Crystal record: Ba4F4I3Cl (I4mm)

Ba4F4I3Cl was derived from BaFI (P4/nmm) by replacing 25% of the I by Cl in an ordered pattern.

How was it computed?
PBEsol: plane-wave DFT (Quantum ESPRESSO), gave the structure
HSE06@PBE: hybrid DFT (GPAW), at the PBEsol geometry
SevenNet-l3i5: machine-learned potential, relaxed for itself
r2SCAN+D4: meta-GGA DFT (VASP), at the PBEsol geometry

Computing times, on virtual CPUs of a shared server
Method | k-points | One run
PBEsol (Quantum ESPRESSO) | 4×4×4 | 2.6 min on 6 CPUs
r2SCAN+D4 (VASP) | 4×4×4 | not given
HSE06@PBE (GPAW) | 3×3×3 | not given
SevenNet-l3i5 | n/a | 1.3 s on 1 CPU
One run is the wall time to compute the 12-atom cell from scratch, at fixed geometry with those k-points, plus any analysis of its bands, orbitals and charges, which differs between methods.

Spin-orbit coupling is left out of the properties listed below, though the crystal holds I. The formation energy's elemental references include the I2 molecule.

Where are the atoms?
{"space_group": "I4mm (No. 107)", "abc_angstrom": [6.412, 6.412, 15.934], "angles": [90, 90, 90], "sites": [["F", "8c", 0.2543, 0.2543, 0.2479], ["Cl", "2a", 0, 0, 0.1029], ["I", "2a", 0, 0, 0.5694], ["I", "4b", 0, 0.5, 0.4282], ["Ba", "4b", 0, 0.5, 0.1578], ["Ba", "2a", 0, 0, 0.8351], ["Ba", "2a", 0, 0, 0.3288]]}

What is known of its stability?
At 0 K, PBEsol finds no imaginary vibration at the zone centre. Its PBEsol energy of mixing from BaFI and BaFCl in the P4/nmm structure is +18 meV/atom.

What does the calculation predict?
Property | Method and value
Band gap (eV) | PBEsol gives 4.03, HSE06@PBE gives 5.13, r2SCAN+D4 gives 4.61
Formation energy (eV/atom) | PBEsol gives −3.075, SevenNet-l3i5 gives −3.051
Volume per atom (Å³) | PBEsol gives 27.29, SevenNet-l3i5 gives 29.75
Bulk modulus (GPa) | SevenNet-l3i5 gives 18

In PBEsol the gap is direct in this ordered cell; the valence edge is mainly I p; the conduction edge is mainly Ba d.